Relaxed structures: Sn2Mo2S7Se

The amount of Re in Sn2Mo2S7Se was varied, by putting it in place of one Mo atom (site 1 of 2) in cells of 36 and 24 atoms. In each cell the atoms and the lattice relaxed.

Sn2Mo2S7Se (P3m1), relaxed in PBE+D3(BJ) (VASP):
{"group": "P3m1", "cell": {"a": 3.368, "c": 24.132}, "sites": [["Mo", "1b", "1/3", "2/3", 0.3789], ["Mo", "1c", "2/3", "1/3", 0.6234], ["S", "1b", "1/3", "2/3", 0.1992], ["S", "1b", "1/3", "2/3", 0.5613], ["S", "1b", "1/3", "2/3", 0.6855], ["S", "1c", "2/3", "1/3", 0.3168], ["S", "1c", "2/3", "1/3", 0.441], ["S", "1c", "2/3", "1/3", 0.8017], ["S", "1c", "2/3", "1/3", 0.9386], ["Se", "1b", "1/3", "2/3", 0.0524], ["Sn", "1b", "1/3", "2/3", 0.8698], ["Sn", "1c", "2/3", "1/3", 0.1314]]}

Re substituting for Mo (site 1 of 2) in Sn2Mo2S7Se (P3m1), 16.7% Re, relaxed in PBE+D3(BJ) (VASP):
{"group": "P31m", "cell": {"a": 5.846, "c": 24.054}, "sites": [["Mo", "2b", "1/3", "2/3", 0.6212], ["Mo", "3c", 0, 0.3334, 0.3771], ["Re", "1a", 0, 0, 0.6213], ["S", "1a", 0, 0, 0.3148], ["S", "1a", 0, 0, 0.4392], ["S", "1a", 0, 0, 0.7998], ["S", "2b", "1/3", "2/3", 0.3148], ["S", "2b", "1/3", "2/3", 0.4392], ["S", "2b", "1/3", "2/3", 0.7997], ["S", "3c", 0, 0.3285, 0.5601], ["S", "3c", 0, 0.3288, 0.6825], ["S", "3c", 0, 0.3333, 0.1986], ["S", "3c", 0, 0.3334, 0.0614], ["Se", "1a", 0, 0, 0.9471], ["Se", "2b", "1/3", "2/3", 0.9471], ["Sn", "1a", 0, 0, 0.1302], ["Sn", "2b", "1/3", "2/3", 0.1302], ["Sn", "3c", 0, 0.3334, 0.868]]}

Re substituting for Mo (site 1 of 2) in Sn2Mo2S7Se (P3m1), 25% Re, relaxed in PBE+D3(BJ) (VASP):
24
Lattice="3.3826 0 0 -1.6913 2.9294 0 0 0 47.9736" pbc="T T T"
Se 0 1.953 1.328
Sn 1.691 0.976 3.217
S 0 1.953 4.861
S 1.691 0.976 7.657
Re 0 1.953 9.079
S 1.691 0.976 10.497
S 0 1.953 13.395
Mo 1.691 0.976 14.885
S 0 1.953 16.38
S 1.691 0.976 19.182
Sn 0 1.953 20.826
S 1.691 0.976 22.481
Se 0 1.953 25.215
Sn 1.691 0.976 27.113
S 0 1.953 28.745
S 1.691 0.976 31.58
Mo 0 1.953 33.075
S 1.691 0.976 34.568
S 0 1.953 37.469
Mo 1.691 0.976 38.963
S 0 1.953 40.458
S 1.691 0.976 43.257
Sn 0 1.953 44.899
S 1.691 0.976 46.554
